Orthorhombic VMo3B4 from first principles

This crystal was derived from VB (Pnma) by replacing 75% of the V by Mo in an ordered pattern, then rearranging the V and Mo atoms into a pattern of space group Cmc21.

r2SCAN: meta-GGA DFT (our DFT code), gave the structure
HSE06: hybrid DFT (our DFT code), at the r2SCAN geometry
PBEsol: plane-wave DFT (our DFT code), relaxed for itself

Computing times, on virtual CPUs of a shared AMD EPYC server
Method | k-points | One run
r2SCAN (our DFT code) | 6×6×6 | 82 s on 1 CPU
r2SCAN (VASP) | 6×6×6 | not given
PBEsol (our DFT code) | 6×6×6 | 50 s on 1 CPU
r2SCAN-L (VASP) | 6×6×6 | not given
r2SCAN+SOC (our DFT code) | 6×6×6 | 3.2 min on 4 CPUs
HSE06 (our DFT code) | 6×6×6 | 1.7 min on 6 CPUs
One run is the wall time to compute the 16-atom cell from scratch, at fixed geometry with those k-points, plus any analysis of its bands, orbitals and charges, which differs between methods.

HSE06 tends to make a metal's bands too wide and its moments too large, so a GGA is often nearer to measurement. The density of states is a broadened average over interpolated bands, and can be 20% or more from the value at the Fermi level itself. The k-mesh alone can make changes of about 3% in the density of states, so its trend here is hardly resolved.

The crystal is orthorhombic (Cmc21). Its primitive cell in fractional coordinates:
a, b, c = 5.425, 5.425, 5.854 Å; α, β, γ = 90°, 90°, 68.58°
B 0.4218 0.1718 0.0331
B 0.9238 0.6738 0.0269
B 0.5712 0.8203 0.9622
B 0.0703 0.3212 0.9622
B 0.4275 0.6785 0.4622
B 0.9285 0.1775 0.4622
B 0.5769 0.3269 0.5331
B 0.075 0.825 0.5269
V 0.1848 0.9348 0.1747
V 0.814 0.564 0.6747
Mo 0.6838 0.4338 0.174
Mo 0.8177 0.0628 0.8216
Mo 0.3128 0.5677 0.8216
Mo 0.686 0.9311 0.3216
Mo 0.1811 0.436 0.3216
Mo 0.3149 0.0649 0.674

At 0 K, PBEsol finds no imaginary vibration at the zone centre. In r2SCAN another ordering, of space group Pm, lies 4 meV/atom lower.

Method | Formation energy (eV/atom) | Volume per atom (Å³) | Bulk modulus (GPa) | Density of states within 0.4 eV of E_F (states/eV per atom)
r2SCAN | −0.599 | 10.02 | n/a | 0.49
HSE06 | n/a | n/a | n/a | 0.40
PBEsol | −0.628 | 9.89 | 318 | 0.52

It has no band gap in r2SCAN, and the states at the Fermi level are mainly Mo d and V d. It has none in HSE06 either.